Relaxed structures: CsRbPb2STe2

Shear strain was applied to CsRbPb2STe2 between [001] and [010]. The strain is the decrease of the right angle between them, in hundredths of a radian. Indices refer to the conventional cell of the ordered crystal (Cm). Only the atoms relaxed in the strained cells.

CsRbPb2STe2 (Cm), +1.8% shear strain between [001] and [010], relaxed in r2SCAN:
7
Lattice="-4.026 -2.6519 -6.7564 -3.9799 2.5779 -6.7565 8.565 0.0788 -0.0201" pbc="T T T"
Te -4.047 -0.034 -11.128
Pb 1.374 0.003 -10.966
Cs -1.77 -0.039 -7.462
S 4.412 -2.562 -6.755
Rb 2.397 0.059 -5.94
Pb -0.798 -0.008 -2.612
Te 4.648 0.023 -2.512

CsRbPb2STe2 (Cm), +1.8% shear strain between [001] and [010], relaxed in PBEsol:
7
Lattice="-4.0409 -2.5938 -6.6395 -3.9949 2.5215 -6.6395 8.561 0.0771 0.0015" pbc="T T T"
Te -4.038 -0.02 -10.935
Pb 1.377 -0.004 -10.742
Cs -1.812 -0.042 -7.348
S 4.408 -2.509 -6.622
Rb 2.409 0.058 -5.803
Pb -0.842 0 -2.582
Te 4.592 0.013 -2.438

CsRbPb2STe2 (Cm), +3.6% shear strain between [001] and [010], relaxed in r2SCAN:
7
Lattice="-4.049 -2.6888 -6.7563 -3.9569 2.5409 -6.7566 8.565 0.1576 -0.0201" pbc="T T T"
Te -4.041 -0.064 -11.119
Pb 1.377 0.005 -10.968
Cs -1.771 -0.078 -7.462
S 4.391 -2.509 -6.756
Rb 2.403 0.117 -5.939
Pb -0.804 -0.015 -2.611
Te 4.637 0.043 -2.52

CsRbPb2STe2 (Cm), +3.6% shear strain between [001] and [010], relaxed in PBEsol:
7
Lattice="-4.0639 -2.63 -6.6395 -3.9719 2.4853 -6.6395 8.561 0.1542 0.0015" pbc="T T T"
Te -4.021 -0.027 -10.917
Pb 1.385 -0.013 -10.747
Cs -1.812 -0.09 -7.353
S 4.386 -2.461 -6.624
Rb 2.415 0.119 -5.794
Pb -0.852 0.007 -2.579
Te 4.572 0.017 -2.456

CsRbPb2STe2 (Cm), +5.4% shear strain between [001] and [010], relaxed in r2SCAN:
7
Lattice="-4.072 -2.7258 -6.7563 -3.9339 2.504 -6.7566 8.565 0.2364 -0.0201" pbc="T T T"
Te -4.021 -0.075 -11.098
Pb 1.387 -0.001 -10.974
Cs -1.771 -0.124 -7.466
S 4.37 -2.459 -6.759
Rb 2.412 0.178 -5.93
Pb -0.818 -0.012 -2.608
Te 4.611 0.048 -2.541

CsRbPb2STe2 (Cm), +5.4% shear strain between [001] and [010], relaxed in PBEsol:
7
Lattice="-4.0869 -2.6661 -6.6395 -3.9488 2.4491 -6.6395 8.561 0.2312 0.0015" pbc="T T T"
Te -3.979 0.007 -10.874
Pb 1.407 -0.037 -10.759
Cs -1.819 -0.14 -7.373
S 4.364 -2.419 -6.625
Rb 2.421 0.173 -5.77
Pb -0.875 0.034 -2.57
Te 4.53 -0.01 -2.499
